Relaxed structures: In2Ga3AlAs6

In In2Ga3AlAs6, every As atom was replaced by P or Sb. Each began in the structure of In2Ga3AlAs6, and the atoms and the lattice relaxed within its symmetry.

In2Ga3AlAs6 (Pmm2), relaxed in r2SCAN:
{"group": "Pmm2", "cell": {"a": 4.105, "b": 12.336, "c": 5.826}, "sites": [["Al", "1a", 0, 0, 0.4973], ["As", "1b", 0, 0.5, 0.2359], ["As", "1c", 0.5, 0, 0.7388], ["As", "2g", 0, 0.1562, 0.2377], ["As", "2h", 0.5, 0.3308, 0.776], ["Ga", "1d", 0.5, 0.5, 0.0025], ["Ga", "2h", 0.5, 0.1604, 0.9986], ["In", "2g", 0, 0.3288, 0.5005]]}

In2Ga3AlAs6 (Pmm2), relaxed in PBEsol:
{"group": "Pmm2", "cell": {"a": 4.098, "b": 12.312, "c": 5.809}, "sites": [["Al", "1a", 0, 0, 0.4978], ["As", "1b", 0, 0.5, 0.2361], ["As", "1c", 0.5, 0, 0.7396], ["As", "2g", 0, 0.1565, 0.2375], ["As", "2h", 0.5, 0.3308, 0.7756], ["Ga", "1d", 0.5, 0.5, 0.0023], ["Ga", "2h", 0.5, 0.1605, 0.9987], ["In", "2g", 0, 0.3288, 0.5003]]}

In2Ga3AlP6 (Pmm2), relaxed in PBEsol:
{"group": "Pmm2", "cell": {"a": 3.945, "b": 11.849, "c": 5.603}, "sites": [["Al", "1a", 0, 0, 0.4976], ["Ga", "1d", 0.5, 0.5, 0.0023], ["Ga", "2h", 0.5, 0.1604, 0.9987], ["In", "2g", 0, 0.3287, 0.5004], ["P", "1b", 0, 0.5, 0.2348], ["P", "1c", 0.5, 0, 0.7397], ["P", "2g", 0, 0.156, 0.2365], ["P", "2h", 0.5, 0.3308, 0.7772]]}

In2Ga3AlSb6 (Pmm2), relaxed in r2SCAN:
{"group": "Pmm2", "cell": {"a": 4.437, "b": 13.328, "c": 6.287}, "sites": [["Al", "1a", 0, 0, 0.4982], ["Ga", "1d", 0.5, 0.5, 0.0021], ["Ga", "2h", 0.5, 0.1614, 0.9988], ["In", "2g", 0, 0.3295, 0.5003], ["Sb", "1b", 0, 0.5, 0.2376], ["Sb", "1c", 0.5, 0, 0.7421], ["Sb", "2g", 0, 0.1581, 0.2386], ["Sb", "2h", 0.5, 0.3313, 0.7722]]}

In2Ga3AlP6 (Pmm2), held on the lattice of In2Ga3AlAs6, relaxed in r2SCAN:
{"group": "Pmm2", "cell": {"a": 4.105, "b": 12.336, "c": 5.826}, "sites": [["Al", "1a", 0, 0, 0.4946], ["Ga", "1d", 0.5, 0.5, 0.0033], ["Ga", "2h", 0.5, 0.1605, 0.9983], ["In", "2g", 0, 0.329, 0.5017], ["P", "1b", 0, 0.5, 0.2357], ["P", "1c", 0.5, 0, 0.7384], ["P", "2g", 0, 0.1562, 0.2381], ["P", "2h", 0.5, 0.3309, 0.7759]]}

In2Ga3AlP6 (Pmm2), held on the lattice of In2Ga3AlAs6, relaxed in PBEsol:
{"group": "Pmm2", "cell": {"a": 4.098, "b": 12.312, "c": 5.809}, "sites": [["Al", "1a", 0, 0, 0.4952], ["Ga", "1d", 0.5, 0.5, 0.0031], ["Ga", "2h", 0.5, 0.1606, 0.9984], ["In", "2g", 0, 0.3291, 0.5016], ["P", "1b", 0, 0.5, 0.2359], ["P", "1c", 0.5, 0, 0.7392], ["P", "2g", 0, 0.1566, 0.238], ["P", "2h", 0.5, 0.3309, 0.7753]]}
